Magnetic moments of CsRbCoF4 (Pnma)

The starting structure is that of Cs2BeF4 (Pnma), with Be replaced by Co, and the Cs on one of its sites replaced by Rb.

VASP relaxed the atoms and the lattice in PBE+U, with PBE PAW potentials (F, Co, Rb_sv, Cs_sv), a 520 eV cutoff, Gaussian smearing of 0.05 eV, U = 3.32 eV on Co d and 3×4×2 k-points along the computed cell's own vectors. r2SCAN was run once at that geometry, with no U, from the same starting spins. The spins are collinear and spin–orbit coupling is left out, so no moment has an orbital part. An atom's moment is the part within a sphere round it, so the atoms' moments needn't add up to the cell's. In a test, such moments on V to Ni lay typically 0.2 to 0.4 μB from measured ordered moments. In a test, a search of spin orders like the one below ended with antiparallel spins for three in four known antiferromagnets, and with parallel ones for seven in eight ferromagnets.

Computing times, on virtual CPUs of a shared Intel Xeon server
Method | k-points | Work | Runs | Total CPU time
PBE+U (VASP) | 3×4×2 | 1 cell of 28 atoms, relaxed | 4 | 5.2 h
r2SCAN (VASP) | 3×4×2 | 1 cell of 28 atoms, fixed geometry | 1 | 3.9 h
A total includes any relaxation, mostly from another method's geometry, and further runs for band edges, spin states, other properties or references, whose cells and meshes can differ.

The PBE+U formation energy is against the pure elements, each relaxed by the same method but with no U on Co. It includes the fitted corrections of Wang et al. (2021) that the Materials Project uses: −0.462 eV for each F and −1.638 eV for each Co. In a test on known compounds, such values lay typically 0.05 eV per atom from measured enthalpies, and over 0.18 in one case of ten. It doesn't show whether the crystal is stable against other compounds.

Net spin moment of the 28-atom cell: PBE+U gives 12.00 μB, r2SCAN gives 12.00 μB
Formation energy: PBE+U gives −2.711 eV/atom
Volume: PBE+U gives 21.81 Å³ per atom

In PBE+U the state given has parallel spins, and a gap at the computed k-points. Its spins started with sizes of 4 μB on Co. The crystal was first relaxed from a start with parallel spins, and two other patterns of signs were then tried at that geometry. The first state is the one given. The nearest other had antiparallel spins that cancel, and lay within 1 meV per atom of Co of it, above or below. So small a difference leaves the true order open. The relaxation kept the symmetry of the atoms and their starting spins. Any distortions of under 0.02 Å were then averaged out.

The crystal is orthorhombic (Pnma). Its 28-atom cell in JSON:
{"lattice_angstrom": [[8.3402, 0.0, 0.0], [0.0, 6.5464, 0.0], [0.0, 0.0, 11.1865]], "species": ["F", "F", "F", "F", "F", "F", "F", "F", "F", "F", "F", "F", "F", "F", "F", "F", "Co", "Co", "Co", "Co", "Rb", "Rb", "Rb", "Rb", "Cs", "Cs", "Cs", "Cs"], "fractional": [[0.4912, 0.25, 0.5588], [0.5088, 0.75, 0.4412], [0.0088, 0.75, 0.0588], [0.9912, 0.25, 0.9412], [0.1704, 0.75, 0.5716], [0.6704, 0.75, 0.9284], [0.8296, 0.25, 0.4284], [0.3296, 0.25, 0.0716], [0.2878, 0.4899, 0.833], [0.7122, 0.9899, 0.167], [0.2122, 0.9899, 0.333], [0.7878, 0.4899, 0.667], [0.2878, 0.0101, 0.833], [0.7122, 0.5101, 0.167], [0.2122, 0.5101, 0.333], [0.7878, 0.0101, 0.667], [0.7818, 0.75, 0.0811], [0.7182, 0.25, 0.5811], [0.2818, 0.75, 0.4189], [0.2182, 0.25, 0.9189], [0.4995, 0.75, 0.7008], [0.5005, 0.25, 0.2992], [0.0005, 0.25, 0.2008], [0.9995, 0.75, 0.7992], [0.6541, 0.25, 0.9188], [0.3459, 0.75, 0.0812], [0.8459, 0.75, 0.4188], [0.1541, 0.25, 0.5812]]}

Spin moments in μB, in the same order of atoms:
PBE+U: 0.05 0.05 0.05 0.05 0.04 0.04 0.04 0.04 0.05 0.05 0.05 0.05 0.05 0.05 0.05 0.05 2.73 2.73 2.73 2.73 0.00 0.00 0.00 0.00 0.00 0.00 0.00 0.00
r2SCAN: 0.06 0.06 0.06 0.06 0.06 0.06 0.06 0.06 0.06 0.06 0.06 0.06 0.06 0.06 0.06 0.06 2.69 2.69 2.69 2.69 0.00 0.00 0.00 0.00 0.00 0.00 0.00 0.00